Relaxed structures: FeAl5

In FeAl5, the spins of the Fe atoms were started parallel, alternating in sign from one plane of Fe to the next, or absent. Indices refer to the conventional cell of the ordered crystal (P-62m). On the hexagonal axes of the simpler crystal in which Al and Fe aren't told apart, (0001) is of the type {0001}, (10-10) is of the type {11-20} and (10-11) is of the type {11-23}. The atoms, the lattice and the sizes of the moments relaxed in each state.

FeAl5 (P-62m), spins ferromagnetic, relaxed in PBEsol (GPAW):
{"group": "P-62m", "cell": {"a": 4.713, "c": 4.42}, "sites": [["Al", "2c", "1/3", "2/3", 0], ["Al", "3g", 0, 0.3154, 0.5], ["Fe", "1a", 0, 0, 0]]}

FeAl5 (P-62m), spins ferromagnetic, relaxed in rMS-RPBEl (VASP):
{"group": "P-62m", "cell": {"a": 4.737, "c": 4.464}, "sites": [["Al", "2c", "1/3", "2/3", 0], ["Al", "3g", 0, 0.316, 0.5], ["Fe", "1a", 0, 0, 0]]}

FeAl5 (P-62m), spins ferromagnetic, relaxed in r2SCAN (VASP) (doubtful):
{"group": "P-62m", "cell": {"a": 4.697, "c": 4.42}, "sites": [["Al", "2c", "1/3", "2/3", 0], ["Al", "3g", 0, 0.3166, 0.5], ["Fe", "1a", 0, 0, 0]]}

FeAl5 (P-62m), spins alternating (0001) planes, relaxed in PBEsol (GPAW):
{"group": "P-62m", "cell": {"a": 4.712, "c": 4.422}, "sites": [["Al", "2c", "1/3", "2/3", 0], ["Al", "3g", 0, 0.3154, 0.5], ["Fe", "1a", 0, 0, 0]]}

FeAl5 (P-62m), spins alternating (0001) planes, relaxed in r2SCAN (VASP):
{"group": "P-62m", "cell": {"a": 4.716, "c": 4.437}, "sites": [["Al", "2c", "1/3", "2/3", 0], ["Al", "3g", 0, 0.3179, 0.5], ["Fe", "1a", 0, 0, 0]]}

FeAl5 (started in P-62m), spins alternating (10-10) planes, relaxed in PBEsol (GPAW):
{"group": "Amm2", "cell": {"a": 4.424, "b": 8.155, "c": 4.713}, "sites": [["Al", "2b", 0.5, 0, 0.6847], ["Al", "4d", 0, 0.1667, 0.4999], ["Al", "4e", 0.5, 0.1578, 0.1577], ["Fe", "2a", 0, 0, 0.0002]]}

FeAl5 (P-62m), spins alternating (10-11) planes, relaxed in PBEsol (GPAW):
{"group": "P-62m", "cell": {"a": 4.712, "c": 4.422}, "sites": [["Al", "2c", "1/3", "2/3", 0], ["Al", "3g", 0, 0.3155, 0.5], ["Fe", "1a", 0, 0, 0]]}

FeAl5 (P-62m), no spin, relaxed in PBEsol (GPAW):
{"group": "P-62m", "cell": {"a": 4.713, "c": 4.42}, "sites": [["Al", "2c", "1/3", "2/3", 0], ["Al", "3g", 0, 0.3154, 0.5], ["Fe", "1a", 0, 0, 0]]}

FeAl5 (P-62m), no spin, relaxed in rMS-RPBEl (VASP):
{"group": "P-62m", "cell": {"a": 4.736, "c": 4.452}, "sites": [["Al", "2c", "1/3", "2/3", 0], ["Al", "3g", 0, 0.3154, 0.5], ["Fe", "1a", 0, 0, 0]]}

FeAl5 (P-62m), no spin, relaxed in r2SCAN (VASP):
{"group": "P-62m", "cell": {"a": 4.69, "c": 4.397}, "sites": [["Al", "2c", "1/3", "2/3", 0], ["Al", "3g", 0, 0.3157, 0.5], ["Fe", "1a", 0, 0, 0]]}
